Crystal record: MgTiO3 (R3m)

This crystal was derived from BaTiO3 (R3m) by replacing Ba by Mg.

How was it computed?
The geometry is from PBEsol (VASP, 520 eV cutoff) under symmetry constraints. Single-point runs followed with G0W0@PBE (ABINIT). Values from local-orbital PBEsol+U (SIESTA; U = 2.5 eV on Ti 3d) follow a separate relaxation.

Computing times, on virtual CPUs of a shared server
Method | k-points | One run
PBEsol (VASP) | 7×7×7 | not given
PBEsol+U (SIESTA) | 7×7×7 | 1.8 min on 2 CPUs
mBJ (VASP) | 7×7×7 | not given
HSE03 (VASP) | 4×4×4 | not given
G0W0@PBE (ABINIT) | 3×3×3 | not given
One run is the wall time to compute the 5-atom cell from scratch, at fixed geometry with those k-points, plus any analysis of its bands, orbitals and charges, which differs between methods.

A machine-learned potential finds that this structure, once disturbed, distorts and gains at least 277 meV per atom. The G0W0@PBE k-mesh misses a band edge, which was reached by a step of 0.26 eV along the PBEsol bands. A static permittivity above about 25 can be sensitive to the pseudopotential for Ti. Programs then differ by 10 to 40%, and two that agree can share an error.

Where are the atoms?
The crystal is trigonal (R3m). Its primitive cell in POSCAR format:
MgTiO3
1.0
2.687 1.5513 2.3174
-2.687 1.5513 2.3174
0 -3.1026 2.3174
O Ti Mg
3 1 1
Direct
0.4518 0.9725 0.4518
0.4518 0.4518 0.9725
0.9725 0.4518 0.4518
0.5021 0.5021 0.5021
0.0928 0.0928 0.0928

What is known of its stability?
At 0 K, PBEsol finds it unstable against strain.

What does the calculation predict?
Property | Method and value
Band gap (eV) | PBEsol gives 2.21, G0W0@PBE gives 3.29, PBEsol+U gives 2.07
Formation energy (eV/atom) | PBEsol gives −2.764
Volume per atom (Å³) | PBEsol gives 11.59, PBEsol+U gives 11.68
Mean static permittivity | PBEsol gives 163.3

In PBEsol the gap is indirect; the valence edge is mainly O p; the conduction edge is mainly Mg s and O s.

What has been measured?
A sample of this composition has been made, with a cell that fits R-3 (Sánchez-Zambrano et al., 2022).